Relaxed structures: Sc2Si2O7

In Sc2Si2O7, one Sc atom in 8 was replaced by Li, Cr or Pd. All runs used one cell of 44 atoms, in which the atoms and the lattice relaxed.

Li substituting for Sc in Sc2Si2O7 (C2/m), 1 in 8, spin-polarized, relaxed in HSE06:
{"group": "C2", "cell": {"a": 12.491, "b": 8.649, "c": 10.155, "beta": 111.33}, "sites": [["Li", "2a", 0, 0.0188, 0], ["O", "4c", 0.0107, 0.7486, 0.3692], ["O", "4c", 0.0293, 0.2511, 0.8768], ["O", "4c", 0.0599, 0.4018, 0.6592], ["O", "4c", 0.0625, 0.5996, 0.1664], ["O", "4c", 0.0645, 0.0893, 0.6627], ["O", "4c", 0.0805, 0.9096, 0.1834], ["O", "4c", 0.1178, 0.7895, 0.8963], ["O", "4c", 0.124, 0.2416, 0.3559], ["O", "4c", 0.1816, 0.4032, 0.0859], ["O", "4c", 0.1825, 0.59, 0.5732], ["O", "4c", 0.1867, 0.9004, 0.58], ["O", "4c", 0.2148, 0.2484, 0.8705], ["O", "4c", 0.218, 0.0968, 0.1019], ["O", "4c", 0.2423, 0.7421, 0.3805], ["Sc", "2a", 0, 0.4478, 0], ["Sc", "2b", 0, 0.5626, 0.5], ["Sc", "2b", 0, 0.9296, 0.5], ["Sc", "4c", 0.2479, 0.4428, 0.7465], ["Sc", "4c", 0.2485, 0.0586, 0.7452], ["Si", "4c", 0.0136, 0.7617, 0.2096], ["Si", "4c", 0.0141, 0.2452, 0.7065], ["Si", "4c", 0.2424, 0.7445, 0.5401], ["Si", "4c", 0.246, 0.2557, 0.0438]]}

Li substituting for Sc in Sc2Si2O7 (C2/m), 1 in 8, spin-polarized, relaxed in PBEsol:
{"group": "C2", "cell": {"a": 12.575, "b": 8.585, "c": 10.175, "beta": 112.2}, "sites": [["Li", "2a", 0, 0.0524, 0], ["O", "4c", 0.0155, 0.7471, 0.3749], ["O", "4c", 0.0204, 0.2497, 0.8773], ["O", "4c", 0.0626, 0.4043, 0.6644], ["O", "4c", 0.0649, 0.5944, 0.1694], ["O", "4c", 0.0658, 0.0882, 0.6665], ["O", "4c", 0.0801, 0.9091, 0.1864], ["O", "4c", 0.1183, 0.7806, 0.8898], ["O", "4c", 0.1231, 0.2429, 0.3654], ["O", "4c", 0.1829, 0.4068, 0.0798], ["O", "4c", 0.1831, 0.5889, 0.5762], ["O", "4c", 0.1864, 0.9031, 0.5823], ["O", "4c", 0.2078, 0.0954, 0.092], ["O", "4c", 0.2225, 0.2485, 0.8672], ["O", "4c", 0.2399, 0.7451, 0.3793], ["Sc", "2a", 0, 0.4376, 0], ["Sc", "2b", 0, 0.5594, 0.5], ["Sc", "2b", 0, 0.9327, 0.5], ["Sc", "4c", 0.249, 0.4436, 0.7509], ["Sc", "4c", 0.25, 0.0586, 0.7502], ["Si", "4c", 0.0151, 0.7566, 0.2128], ["Si", "4c", 0.0171, 0.2458, 0.7147], ["Si", "4c", 0.2395, 0.7458, 0.5399], ["Si", "4c", 0.2441, 0.2548, 0.0378]]}

Li substituting for Sc in Sc2Si2O7 (C2/m), 1 in 8, spin-polarized, relaxed in r2SCAN:
{"group": "C2", "cell": {"a": 12.519, "b": 8.628, "c": 10.151, "beta": 111.26}, "sites": [["Li", "2a", 0, 0.029, 0], ["O", "4c", 0.0108, 0.7483, 0.3693], ["O", "4c", 0.0285, 0.2503, 0.8778], ["O", "4c", 0.0597, 0.4015, 0.6607], ["O", "4c", 0.063, 0.5995, 0.1667], ["O", "4c", 0.0646, 0.089, 0.6644], ["O", "4c", 0.0807, 0.9108, 0.1842], ["O", "4c", 0.1175, 0.7899, 0.8956], ["O", "4c", 0.1245, 0.2407, 0.356], ["O", "4c", 0.1819, 0.4033, 0.0852], ["O", "4c", 0.1821, 0.589, 0.5723], ["O", "4c", 0.1864, 0.9005, 0.5797], ["O", "4c", 0.2177, 0.0962, 0.1008], ["O", "4c", 0.2181, 0.2483, 0.871], ["O", "4c", 0.2429, 0.7423, 0.381], ["Sc", "2a", 0, 0.4453, 0], ["Sc", "2b", 0, 0.5612, 0.5], ["Sc", "2b", 0, 0.9303, 0.5], ["Sc", "4c", 0.2478, 0.4428, 0.7464], ["Sc", "4c", 0.2488, 0.058, 0.7457], ["Si", "4c", 0.0134, 0.2447, 0.7086], ["Si", "4c", 0.0137, 0.762, 0.2096], ["Si", "4c", 0.242, 0.7441, 0.5401], ["Si", "4c", 0.2467, 0.2558, 0.0436]]}

Li substituting for Sc in Sc2Si2O7 (C2/m), 1 in 8, spin-polarized, relaxed in r2SCAN+rVV10:
{"group": "C2", "cell": {"a": 12.488, "b": 8.601, "c": 10.124, "beta": 111.17}, "sites": [["Li", "2a", 0, 0.0306, 0], ["O", "4c", 0.0102, 0.7482, 0.369], ["O", "4c", 0.0285, 0.2487, 0.8792], ["O", "4c", 0.0592, 0.4016, 0.6614], ["O", "4c", 0.0631, 0.5998, 0.1667], ["O", "4c", 0.0645, 0.0881, 0.6649], ["O", "4c", 0.0813, 0.9124, 0.1849], ["O", "4c", 0.1171, 0.7924, 0.8971], ["O", "4c", 0.1249, 0.2401, 0.3546], ["O", "4c", 0.1816, 0.5879, 0.5711], ["O", "4c", 0.1817, 0.4035, 0.085], ["O", "4c", 0.186, 0.9006, 0.5792], ["O", "4c", 0.2177, 0.248, 0.8703], ["O", "4c", 0.2191, 0.0959, 0.1011], ["O", "4c", 0.2435, 0.7422, 0.381], ["Sc", "2a", 0, 0.4455, 0], ["Sc", "2b", 0, 0.5608, 0.5], ["Sc", "2b", 0, 0.9304, 0.5], ["Sc", "4c", 0.2471, 0.4428, 0.7458], ["Sc", "4c", 0.2487, 0.0575, 0.7457], ["Si", "4c", 0.0133, 0.2441, 0.7096], ["Si", "4c", 0.0138, 0.7629, 0.2093], ["Si", "4c", 0.242, 0.7438, 0.54], ["Si", "4c", 0.2471, 0.2561, 0.0433]]}

Cr substituting for Sc in Sc2Si2O7 (C2/m), 1 in 8, spin-polarized, relaxed in HSE06:
{"group": "C2", "cell": {"a": 12.473, "b": 8.456, "c": 10.135, "beta": 111.15}, "sites": [["Cr", "2a", 0, 0.0688, 0], ["O", "4c", 0.0124, 0.2474, 0.8765], ["O", "4c", 0.0176, 0.752, 0.3771], ["O", "4c", 0.0527, 0.9117, 0.1617], ["O", "4c", 0.064, 0.5955, 0.1694], ["O", "4c", 0.0656, 0.4085, 0.6741], ["O", "4c", 0.0666, 0.0929, 0.6718], ["O", "4c", 0.1243, 0.2488, 0.3808], ["O", "4c", 0.1316, 0.7298, 0.8684], ["O", "4c", 0.1738, 0.0891, 0.0705], ["O", "4c", 0.1846, 0.4075, 0.0782], ["O", "4c", 0.1862, 0.5932, 0.5795], ["O", "4c", 0.1867, 0.9097, 0.5792], ["O", "4c", 0.2301, 0.7543, 0.3694], ["O", "4c", 0.2337, 0.2517, 0.8739], ["Sc", "2a", 0, 0.4416, 0], ["Sc", "2b", 0, 0.5598, 0.5], ["Sc", "2b", 0, 0.9414, 0.5], ["Sc", "4c", 0.2464, 0.9424, 0.2464], ["Sc", "4c", 0.2488, 0.5612, 0.2494], ["Si", "4c", 0.0052, 0.7512, 0.2109], ["Si", "4c", 0.0103, 0.2492, 0.7145], ["Si", "4c", 0.2349, 0.2466, 0.0344], ["Si", "4c", 0.2391, 0.7514, 0.5339]]}

Cr substituting for Sc in Sc2Si2O7 (C2/m), 1 in 8, spin-polarized, relaxed in PBEsol:
{"group": "C2", "cell": {"a": 12.464, "b": 8.437, "c": 10.152, "beta": 111.43}, "sites": [["Cr", "2a", 0, 0.0688, 0], ["O", "4c", 0.0127, 0.2475, 0.8775], ["O", "4c", 0.0191, 0.7521, 0.3789], ["O", "4c", 0.0531, 0.9132, 0.1616], ["O", "4c", 0.0645, 0.5939, 0.1698], ["O", "4c", 0.0665, 0.4101, 0.6745], ["O", "4c", 0.0674, 0.091, 0.6725], ["O", "4c", 0.1244, 0.2485, 0.3818], ["O", "4c", 0.1319, 0.7289, 0.8672], ["O", "4c", 0.1727, 0.0878, 0.0699], ["O", "4c", 0.1839, 0.409, 0.0777], ["O", "4c", 0.1855, 0.5918, 0.5792], ["O", "4c", 0.1861, 0.9111, 0.579], ["O", "4c", 0.2283, 0.7546, 0.3671], ["O", "4c", 0.233, 0.2518, 0.8724], ["Sc", "2a", 0, 0.4421, 0], ["Sc", "2b", 0, 0.5592, 0.5], ["Sc", "2b", 0, 0.942, 0.5], ["Sc", "4c", 0.246, 0.9433, 0.2461], ["Sc", "4c", 0.2486, 0.5607, 0.2493], ["Si", "4c", 0.006, 0.7513, 0.2117], ["Si", "4c", 0.0112, 0.2492, 0.715], ["Si", "4c", 0.2339, 0.2466, 0.0334], ["Si", "4c", 0.2378, 0.7514, 0.5326]]}

Cr substituting for Sc in Sc2Si2O7 (C2/m), 1 in 8, spin-polarized, relaxed in r2SCAN+rVV10:
{"group": "C2", "cell": {"a": 12.458, "b": 8.422, "c": 10.13, "beta": 110.98}, "sites": [["Cr", "2a", 0, 0.0685, 0], ["O", "4c", 0.0115, 0.2478, 0.8761], ["O", "4c", 0.0175, 0.7523, 0.3776], ["O", "4c", 0.0524, 0.9122, 0.1624], ["O", "4c", 0.0643, 0.5945, 0.1705], ["O", "4c", 0.0662, 0.4096, 0.6752], ["O", "4c", 0.067, 0.0921, 0.6732], ["O", "4c", 0.1242, 0.2488, 0.3819], ["O", "4c", 0.1319, 0.7284, 0.8671], ["O", "4c", 0.1735, 0.0882, 0.069], ["O", "4c", 0.1845, 0.408, 0.0772], ["O", "4c", 0.1859, 0.5927, 0.5786], ["O", "4c", 0.1865, 0.9104, 0.5784], ["O", "4c", 0.23, 0.7545, 0.3688], ["O", "4c", 0.2344, 0.2519, 0.8738], ["Sc", "2a", 0, 0.4425, 0], ["Sc", "2b", 0, 0.5591, 0.5], ["Sc", "2b", 0, 0.9426, 0.5], ["Sc", "4c", 0.2461, 0.9437, 0.2461], ["Sc", "4c", 0.2486, 0.5604, 0.2493], ["Si", "4c", 0.0049, 0.7508, 0.2115], ["Si", "4c", 0.0101, 0.2496, 0.7146], ["Si", "4c", 0.2353, 0.2463, 0.0341], ["Si", "4c", 0.2392, 0.7515, 0.5331]]}

Pd substituting for Sc in Sc2Si2O7 (C2/m), 1 in 8, spin-polarized, relaxed in HSE06:
{"group": "C2", "cell": {"a": 12.576, "b": 8.492, "c": 10.123, "beta": 110.95}, "sites": [["O", "4c", 0.0083, 0.2485, 0.8729], ["O", "4c", 0.0168, 0.7506, 0.376], ["O", "4c", 0.0617, 0.4049, 0.6716], ["O", "4c", 0.0626, 0.9133, 0.1687], ["O", "4c", 0.0631, 0.5963, 0.1679], ["O", "4c", 0.0661, 0.0902, 0.6709], ["O", "4c", 0.1251, 0.7583, 0.8759], ["O", "4c", 0.126, 0.2392, 0.3833], ["O", "4c", 0.1827, 0.4081, 0.0767], ["O", "4c", 0.1832, 0.5903, 0.5772], ["O", "4c", 0.1875, 0.9051, 0.5815], ["O", "4c", 0.1931, 0.0928, 0.0832], ["O", "4c", 0.2287, 0.7508, 0.3691], ["O", "4c", 0.2308, 0.2501, 0.872], ["Pd", "2a", 0, 0.0669, 0], ["Sc", "2a", 0, 0.4412, 0], ["Sc", "2b", 0, 0.5589, 0.5], ["Sc", "2b", 0, 0.9381, 0.5], ["Sc", "4c", 0.2492, 0.5601, 0.2484], ["Sc", "4c", 0.2493, 0.4405, 0.7512], ["Si", "4c", 0.0075, 0.2447, 0.7106], ["Si", "4c", 0.009, 0.754, 0.2114], ["Si", "4c", 0.2383, 0.7474, 0.534], ["Si", "4c", 0.2408, 0.2524, 0.0365]]}

Pd substituting for Sc in Sc2Si2O7 (C2/m), 1 in 8, spin-polarized, relaxed in PBEsol:
{"group": "C2", "cell": {"a": 12.56, "b": 8.474, "c": 10.152, "beta": 111.19}, "sites": [["O", "4c", 0.0084, 0.2502, 0.873], ["O", "4c", 0.0174, 0.7503, 0.3777], ["O", "4c", 0.0625, 0.4062, 0.6717], ["O", "4c", 0.0638, 0.5944, 0.1686], ["O", "4c", 0.0645, 0.9149, 0.1705], ["O", "4c", 0.0673, 0.0882, 0.6715], ["O", "4c", 0.1245, 0.7594, 0.8762], ["O", "4c", 0.1257, 0.2377, 0.3862], ["O", "4c", 0.1822, 0.4099, 0.0756], ["O", "4c", 0.1826, 0.5885, 0.5764], ["O", "4c", 0.1873, 0.9061, 0.5814], ["O", "4c", 0.1932, 0.0918, 0.083], ["O", "4c", 0.2264, 0.751, 0.3665], ["O", "4c", 0.2298, 0.2499, 0.8702], ["Pd", "2a", 0, 0.067, 0], ["Sc", "2a", 0, 0.4416, 0], ["Sc", "2b", 0, 0.5582, 0.5], ["Sc", "2b", 0, 0.9386, 0.5], ["Sc", "4c", 0.2489, 0.5592, 0.2481], ["Sc", "4c", 0.2491, 0.4411, 0.751], ["Si", "4c", 0.0084, 0.2444, 0.7108], ["Si", "4c", 0.0107, 0.754, 0.213], ["Si", "4c", 0.2373, 0.747, 0.5326], ["Si", "4c", 0.2404, 0.253, 0.0354]]}

Pd substituting for Sc in Sc2Si2O7 (C2/m), 1 in 8, spin-polarized, relaxed in r2SCAN:
{"group": "C2", "cell": {"a": 12.584, "b": 8.486, "c": 10.14, "beta": 110.78}, "sites": [["O", "4c", 0.0084, 0.2499, 0.8724], ["O", "4c", 0.016, 0.7503, 0.3758], ["O", "4c", 0.0616, 0.4047, 0.6716], ["O", "4c", 0.0629, 0.5961, 0.1686], ["O", "4c", 0.0643, 0.9134, 0.1712], ["O", "4c", 0.0665, 0.0895, 0.6716], ["O", "4c", 0.1247, 0.7613, 0.8767], ["O", "4c", 0.1259, 0.2374, 0.3837], ["O", "4c", 0.1825, 0.4089, 0.0757], ["O", "4c", 0.1828, 0.5895, 0.5761], ["O", "4c", 0.1877, 0.9046, 0.5813], ["O", "4c", 0.1942, 0.0933, 0.0839], ["O", "4c", 0.2289, 0.7503, 0.3692], ["O", "4c", 0.2311, 0.2499, 0.8719], ["Pd", "2a", 0, 0.0663, 0], ["Sc", "2a", 0, 0.4418, 0], ["Sc", "2b", 0, 0.5582, 0.5], ["Sc", "2b", 0, 0.9384, 0.5], ["Sc", "4c", 0.249, 0.4408, 0.7508], ["Sc", "4c", 0.2491, 0.5593, 0.2483], ["Si", "4c", 0.0073, 0.2443, 0.7104], ["Si", "4c", 0.009, 0.7542, 0.2119], ["Si", "4c", 0.2387, 0.7467, 0.5339], ["Si", "4c", 0.2413, 0.2532, 0.0362]]}

Pd substituting for Sc in Sc2Si2O7 (C2/m), 1 in 8, spin-polarized, relaxed in r2SCAN+rVV10:
{"group": "C2", "cell": {"a": 12.55, "b": 8.458, "c": 10.128, "beta": 110.73}, "sites": [["O", "4c", 0.0077, 0.2498, 0.8724], ["O", "4c", 0.016, 0.7504, 0.3762], ["O", "4c", 0.0618, 0.4052, 0.6723], ["O", "4c", 0.063, 0.5956, 0.169], ["O", "4c", 0.0644, 0.9141, 0.1715], ["O", "4c", 0.067, 0.0888, 0.6724], ["O", "4c", 0.1247, 0.7616, 0.8767], ["O", "4c", 0.1257, 0.2367, 0.3846], ["O", "4c", 0.1822, 0.4096, 0.0748], ["O", "4c", 0.1827, 0.5888, 0.5755], ["O", "4c", 0.1877, 0.9049, 0.5809], ["O", "4c", 0.1938, 0.093, 0.0832], ["O", "4c", 0.2286, 0.7504, 0.3686], ["O", "4c", 0.231, 0.2499, 0.8715], ["Pd", "2a", 0, 0.0661, 0], ["Sc", "2a", 0, 0.4424, 0], ["Sc", "2b", 0, 0.5578, 0.5], ["Sc", "2b", 0, 0.939, 0.5], ["Sc", "4c", 0.2489, 0.5588, 0.2481], ["Sc", "4c", 0.249, 0.4413, 0.7507], ["Si", "4c", 0.0075, 0.2441, 0.7108], ["Si", "4c", 0.0091, 0.7543, 0.2123], ["Si", "4c", 0.2386, 0.7466, 0.5333], ["Si", "4c", 0.2412, 0.2533, 0.0358]]}
